RbNaMnH6 (F-43m)

This crystal was derived from K2MnH6 (Fm-3m) by replacing 50% of the K by Na in an ordered pattern, then replacing K by Rb.

How was it computed?
We optimised the atoms and lattice with plane-wave PBEsol in VASP, keeping the symmetry. We then ran the hybrid HSE06 (VASP) on the result. For comparison we relaxed it with the machine-learned potential MACE-MPA-0.

Computing times, on virtual CPUs of a shared Intel Xeon server
Method | k-points | One run
PBEsol (VASP) | 5×5×5 | not given
rSCAN (GPAW) | 5×5×5 | 3.8 min on 2 CPUs
TASK (VASP) | 5×5×5 | not given
HSE06 (VASP) | 3×3×3 | not given
MACE-MPA-0 | n/a | under 1 s on 1 CPU
PBEsol+DMFT (w2dynamics) | 10×10×10 | not given
One run is the wall time to compute the 9-atom cell from scratch, at fixed geometry with those k-points, plus any analysis of its bands, orbitals and charges, which differs between methods. DMFT's k-points and times are for primitive cells, which can have fewer atoms, and one run covers its bands and all the iterations of its loop.

A machine-learned potential finds that this structure, once disturbed, distorts and gains at least 23 meV per atom. The formation energy's elemental references include antiferromagnetic fcc Mn. Bulk RbNaMnH6 was computed with parallel spins. At its relaxed geometry under PBEsol, the lower of two antiparallel starts ends within 15 meV per magnetic atom, so the true order is left open.

Where are the atoms?
The crystal is cubic, F-43m (No. 216), with a = 7.961 Å. Its sites are H 24f (0, 0, 0.206); Na 4d (1/4, 1/4, 3/4); Rb 4c (1/4, 1/4, 1/4); Mn 4a (0, 0, 0).

What is known of its stability?
At 0 K, PBEsol finds it unstable, with imaginary vibration at the zone centre (down to 286i cm⁻¹).

What does the calculation predict?
Property | Method and value
Band gap (eV) | PBEsol gives 2.25, HSE06 gives 4.19
Formation energy (eV/atom) | PBEsol gives −0.049, MACE-MPA-0 gives −0.106
Spin moment per atom (μB) | PBEsol gives 0.33, HSE06 gives 0.33
Volume per atom (Å³) | PBEsol gives 14.01, MACE-MPA-0 gives 14.64

In PBEsol the valence edge is mainly H s and Mn p; the conduction edge is mainly Mn d. Dynamical mean-field theory (PBEsol+DMFT in w2dynamics; U = 6 eV and J = 0.76 eV on Mn d) describes the paramagnet at 600 K. Such results depend on U and J, and a gap is typically 0.6 eV off. The paramagnet is an insulator, whose states are 1% Mn d just below the gap and 96% just above. It has a gap of about 2.8 eV and unscreened d moments of up to 3.3 μB.